Relaxed structures: Pb4S3Se

Biaxial strain was applied to Pb4S3Se in the (001) plane. Positive strain is tensile. Indices refer to the conventional cell of the ordered crystal (Pmmm). On the cubic axes of the simpler crystal in which S and Se aren't told apart, (001) is of the type {110}. The atoms and the rest of the lattice relaxed, so that the only stress is the imposed one.

Pb4S3Se (Pmmm), -1.2% biaxial strain in the (001) plane, relaxed in r2SCAN (VASP):
{"group": "Pmmm", "cell": {"a": 4.211, "b": 5.956, "c": 8.604}, "sites": [["Pb", "1f", 0.5, 0.5, 0], ["Pb", "1h", 0.5, 0.5, 0.5], ["Pb", "2q", 0, 0, 0.2425], ["S", "1b", 0.5, 0, 0], ["S", "2r", 0, 0.5, 0.2486], ["Se", "1d", 0.5, 0, 0.5]]}

Pb4S3Se (Pmmm), -1.2% biaxial strain in the (001) plane, relaxed in PBEsol (VASP):
{"group": "Pmmm", "cell": {"a": 4.159, "b": 5.883, "c": 8.502}, "sites": [["Pb", "1f", 0.5, 0.5, 0], ["Pb", "1h", 0.5, 0.5, 0.5], ["Pb", "2q", 0, 0, 0.2423], ["S", "1b", 0.5, 0, 0], ["S", "2r", 0, 0.5, 0.2488], ["Se", "1d", 0.5, 0, 0.5]]}

Pb4S3Se (Pmmm), -2.4% biaxial strain in the (001) plane, relaxed in r2SCAN (VASP):
{"group": "Pmmm", "cell": {"a": 4.16, "b": 5.883, "c": 8.686}, "sites": [["Pb", "1f", 0.5, 0.5, 0], ["Pb", "1h", 0.5, 0.5, 0.5], ["Pb", "2q", 0, 0, 0.2425], ["S", "1b", 0.5, 0, 0], ["S", "2r", 0, 0.5, 0.2486], ["Se", "1d", 0.5, 0, 0.5]]}

Pb4S3Se (Pmmm), -2.4% biaxial strain in the (001) plane, relaxed in PBEsol (VASP):
{"group": "Pmmm", "cell": {"a": 4.108, "b": 5.811, "c": 8.583}, "sites": [["Pb", "1f", 0.5, 0.5, 0], ["Pb", "1h", 0.5, 0.5, 0.5], ["Pb", "2q", 0, 0, 0.2423], ["S", "1b", 0.5, 0, 0], ["S", "2r", 0, 0.5, 0.2488], ["Se", "1d", 0.5, 0, 0.5]]}

Pb4S3Se (Pmmm), -3.6% biaxial strain in the (001) plane, relaxed in r2SCAN (VASP):
{"group": "Pmmm", "cell": {"a": 4.108, "b": 5.811, "c": 8.771}, "sites": [["Pb", "1f", 0.5, 0.5, 0], ["Pb", "1h", 0.5, 0.5, 0.5], ["Pb", "2q", 0, 0, 0.2425], ["S", "1b", 0.5, 0, 0], ["S", "2r", 0, 0.5, 0.2486], ["Se", "1d", 0.5, 0, 0.5]]}

Pb4S3Se (Pmmm), -3.6% biaxial strain in the (001) plane, relaxed in PBEsol (VASP):
{"group": "Pmmm", "cell": {"a": 4.058, "b": 5.74, "c": 8.668}, "sites": [["Pb", "1f", 0.5, 0.5, 0], ["Pb", "1h", 0.5, 0.5, 0.5], ["Pb", "2q", 0, 0, 0.2424], ["S", "1b", 0.5, 0, 0], ["S", "2r", 0, 0.5, 0.2488], ["Se", "1d", 0.5, 0, 0.5]]}

Pb4S3Se (Pmmm), -3.6% biaxial strain in the (001) plane, other dimensions held, relaxed in r2SCAN (VASP):
{"group": "Pmmm", "cell": {"a": 4.108, "b": 5.811, "c": 8.524}, "sites": [["Pb", "1f", 0.5, 0.5, 0], ["Pb", "1h", 0.5, 0.5, 0.5], ["Pb", "2q", 0, 0, 0.2425], ["S", "1b", 0.5, 0, 0], ["S", "2r", 0, 0.5, 0.2489], ["Se", "1d", 0.5, 0, 0.5]]}

Pb4S3Se (Pmmm), -3.6% biaxial strain in the (001) plane, other dimensions held, relaxed in PBEsol (VASP):
{"group": "Pmmm", "cell": {"a": 4.058, "b": 5.74, "c": 8.423}, "sites": [["Pb", "1f", 0.5, 0.5, 0], ["Pb", "1h", 0.5, 0.5, 0.5], ["Pb", "2q", 0, 0, 0.2423], ["S", "1b", 0.5, 0, 0], ["S", "2r", 0, 0.5, 0.249], ["Se", "1d", 0.5, 0, 0.5]]}
